Computed properties of Au2Zn (Cmc21)

Au2Zn was derived from Au2Al (Cmc21) by replacing Al by Zn.

Our DFT code relaxed the cell in r2SCAN, with our DFT code's soft PAW datasets, plane waves to 500 eV, Gaussian smearing of 0.1 eV. A copy was also relaxed with PBEsol (our DFT code).

Computing times, on virtual CPUs of a shared AMD EPYC server
Method | k-points | One run
r2SCAN (our DFT code) | 13×13×6 | 3.6 min on 1 CPU
PBEsol (our DFT code) | 13×13×6 | 2.1 min on 1 CPU
r2SCAN-L (VASP) | 13×13×6 | not given
r2SCAN+SOC (our DFT code) | 13×13×6 | 2.6 min on 4 CPUs
HISS (our DFT code) | 11×11×5 | 1.9 min on 8 CPUs
HSE06 (our DFT code) | 11×11×5 | 1.9 min on 8 CPUs
One run is the wall time to compute the 6-atom cell from scratch, at fixed geometry with those k-points, plus any analysis of its bands, orbitals and charges, which differs between methods.

The plasma energy is the unscreened one, from the bands' slopes on the Fermi surface, which was sampled on a fine grid of its own, and not on the k-mesh. It is not the plasmon's energy, which is shifted by transitions between bands. Among metals that have been measured, Drude fits to optical data mostly come within 10% of such values for simple and noble metals. They are up to about 40% lower for transition metals and their compounds, and lower still for strongly correlated ones. The mean over directions is a root mean square. Spin-orbit coupling can matter with Au: in tests on metals with 5d elements, it lowered the plasma energy by 5% typically and 17% at most. The resistivity is only the part that phonons cause in a perfect, ordered crystal, by the Boltzmann equation with harmonic phonons and no thermal expansion. In tests, half of 74 compounds measured 1.1 to 2 times r2SCAN's value, or 1.2 to 2.1 times PBEsol's, in part from their defects. A quarter measured more, carbides often several times as much, and a few about a third less than was computed. Spin-orbit coupling is left out, and can matter with Au: in tests with Ta, W, Re, Ir and Pt, leaving it out put the resistivity 4 to 36% low. The mean over directions is the inverse of the mean conductivity, and is near a polycrystal's value.

Orthorhombic, Cmc21 (No. 36), with a = 2.817 Å, b = 9.493 Å, c = 7.561 Å
Zn 4a (0, 0.379, 0.188)
Au 4a (0, 0.065, 0.000), 4a (0, 0.669, 0.324)

Formation energy (eV/atom): r2SCAN gives −0.149, PBEsol gives −0.141
Volume per atom (Å³): r2SCAN gives 16.85, PBEsol gives 16.36
Resistivity from phonons at 300 K (mean over directions), in μΩ cm: r2SCAN gives 10.7, PBEsol gives 9.1
Drude plasma energy (mean over directions), in eV: r2SCAN gives 6.98, PBEsol gives 7.01

It has no band gap in r2SCAN. It has none in HISS or HSE06 either.

At 0 K, r2SCAN finds no imaginary vibration in a supercell of 192 atoms.